Relaxed structures: SrLa2Bi9

One point defect at a time was put into SrLa2Bi9: Bi vacancy (site 3 of 4); La interstitial. The perfect cell has 24 atoms. Its lattice was held, and the atoms relaxed.

SrLa2Bi9 (P4/mmm), relaxed in r2SCAN:
{"group": "P4/mmm", "cell": {"a": 4.9, "c": 15.873}, "sites": [["Bi", "1c", 0.5, 0.5, 0], ["Bi", "2e", 0, 0.5, 0.5], ["Bi", "2h", 0.5, 0.5, 0.3321], ["Bi", "4i", 0, 0.5, 0.1697], ["La", "2g", 0, 0, 0.3364], ["Sr", "1a", 0, 0, 0]]}

SrLa2Bi9 (P4/mmm), relaxed in PBEsol:
{"group": "P4/mmm", "cell": {"a": 4.893, "c": 15.255}, "sites": [["Bi", "1c", 0.5, 0.5, 0], ["Bi", "2e", 0, 0.5, 0.5], ["Bi", "2h", 0.5, 0.5, 0.3326], ["Bi", "4i", 0, 0.5, 0.1691], ["La", "2g", 0, 0, 0.3354], ["Sr", "1a", 0, 0, 0]]}

A neutral Bi vacancy (site 3 of 4) in SrLa2Bi9 (P4/mmm), 24-atom cell, relaxed in r2SCAN:
{"group": "I4mm", "cell": {"a": 6.929, "c": 31.747}, "sites": [["Bi", "2a", 0, 0, 0.3357], ["Bi", "2a", 0, 0, 0.4907], ["Bi", "2a", 0, 0, 0.6656], ["Bi", "2a", 0, 0, 0.8376], ["Bi", "2a", 0, 0, 0.9936], ["Bi", "8c", 0.2405, 0.2405, 0.0898], ["Bi", "8c", 0.2439, 0.2439, 0.2462], ["Bi", "8c", 0.2488, 0.2488, 0.9158], ["La", "4b", 0, 0.5, 0.1683], ["La", "4b", 0, 0.5, 0.3255], ["Sr", "4b", 0, 0.5, 0.0078]]}

A neutral Bi vacancy (site 3 of 4) in SrLa2Bi9 (P4/mmm), 24-atom cell, relaxed in PBEsol:
{"group": "I4mm", "cell": {"a": 6.919, "c": 30.509}, "sites": [["Bi", "2a", 0, 0, 0.3335], ["Bi", "2a", 0, 0, 0.4976], ["Bi", "2a", 0, 0, 0.666], ["Bi", "2a", 0, 0, 0.8347], ["Bi", "2a", 0, 0, 0.9982], ["Bi", "8c", 0.2436, 0.2436, 0.0874], ["Bi", "8c", 0.2453, 0.2453, 0.2476], ["Bi", "8c", 0.2495, 0.2495, 0.9156], ["La", "4b", 0, 0.5, 0.1683], ["La", "4b", 0, 0.5, 0.3292], ["Sr", "4b", 0, 0.5, 0.0032]]}

A neutral La interstitial in SrLa2Bi9 (P4/mmm), 24-atom cell, relaxed in r2SCAN:
25
Lattice="-4.8997 4.8997 0 -4.8997 -4.8997 0 0 4.8997 15.8734" pbc="T T T"
Bi -2.555 1.995 0.22
Bi -7.406 2.384 0.216
Sr -5.148 -0.28 0.506
Sr -4.776 4.652 0.491
Bi -5.01 -2.741 2.848
Bi -2.525 -0.295 2.805
Bi -7.44 -0.297 2.939
Bi -4.972 2.181 2.855
Bi -2.539 2.149 5.216
La -5.016 -0.296 5.27
Bi -7.431 2.174 5.258
La -4.969 4.622 5.281
Bi -7.432 4.58 7.638
Bi -4.982 2.106 7.714
Bi -4.943 7.079 7.728
Bi -2.466 4.567 7.792
La -5.031 4.562 9.901
La -4.742 -0.308 10.073
Bi -7.37 1.97 10.467
Bi -2.459 2.27 10.451
Bi -5.23 5.122 13.076
Bi -4.167 7.997 13.238
Bi -3.17 1.027 13.325
La -2.303 4.22 13.264
Bi -5.962 2.258 13.359

A neutral La interstitial in SrLa2Bi9 (P4/mmm), 24-atom cell, relaxed in PBEsol:
25
Lattice="-4.8928 4.8928 0 -4.8928 -4.8928 0 0 4.8928 15.2546" pbc="T T T"
Bi -2.559 1.99 0.181
Bi -7.34 2.338 0.276
Sr -4.78 4.672 0.434
Sr -5.098 -0.332 0.524
Bi -4.993 -2.748 2.737
Bi -2.508 -0.276 2.702
Bi -4.953 2.189 2.709
Bi -7.438 -0.308 2.797
Bi -2.533 2.161 5.044
La -5.008 -0.281 5.062
Bi -7.434 2.177 5.063
La -4.97 4.621 5.089
Bi -4.995 2.126 7.405
Bi -7.459 4.598 7.376
Bi -2.48 4.59 7.482
Bi -4.961 7.11 7.473
La -5.038 4.542 9.526
La -4.802 -0.168 9.766
Bi -7.485 2.05 9.976
Bi -2.423 2.302 9.999
Bi -5.191 5.074 12.621
Bi -5.864 2.16 12.688
Bi -4.155 7.906 12.728
La -2.3 4.166 12.785
Bi -7.999 5.839 12.785
